Tetragonal Li2ZnSnTe4 from first principles

Li2ZnSnTe4 was derived from Cu2ZnSnSe4 (I-42m) by replacing Se by Te, then replacing Cu by Li.

Method
We optimised the atoms and lattice with plane-wave PBEsol in Quantum ESPRESSO, keeping the symmetry. We then ran the hybrid HSE06 (our DFT code) on the result. For comparison we relaxed it with the machine-learned potential PET-MAD-S 1.6.

Computing times, on virtual CPUs of a shared Intel Xeon (Granite Rapids) server
Method | k-points | One run
PBEsol (Quantum ESPRESSO) | 7×7×7 | 6.4 min on 8 CPUs
HSE06 (our DFT code) | 4×4×4 | not given
PET-MAD-S 1.6 | n/a | under 1 s on 1 CPU
One run is the wall time to compute the 8-atom cell from scratch, at fixed geometry with those k-points, plus any analysis of its bands, orbitals and charges, which differs between methods.

Spin-orbit coupling is left out of the properties listed below, though the crystal holds Te.

Properties
Property | Method and value
Band gap (eV) | PBEsol gives 0.50, HSE06 gives 1.31
Formation energy (eV/atom) | PBEsol gives −0.492, PET-MAD-S 1.6 gives −0.687
Volume per atom (Å³) | PBEsol gives 30.27, PET-MAD-S 1.6 gives 31.12
Bulk modulus (GPa) | PET-MAD-S 1.6 gives 28
Shear modulus (GPa) | PET-MAD-S 1.6 gives 14

In PBEsol the gap is nearly direct; the valence edge is mainly Te p.

Stability
At 0 K, local-orbital revPBE+D3(BJ) in the program CP2K finds no imaginary vibration at the zone centre.

Structure
data_Li2ZnSnTe4
_symmetry_space_group_name_H-M 'I-42m'
_symmetry_Int_Tables_number 121
_cell_length_a 6.144
_cell_length_b 6.144
_cell_length_c 12.83
_cell_angle_alpha 90
_cell_angle_beta 90
_cell_angle_gamma 90
loop_
_atom_site_label
_atom_site_fract_x
_atom_site_fract_y
_atom_site_fract_z
Li1 0 0.5 0.25
Zn1 0 0 0
Te1 0.259 0.259 0.3732
Sn1 0 0 0.5

Li has 4 Te at 2.69 Å; Zn has 4 Te at 2.65 Å; Sn has 4 Te at 2.78 Å.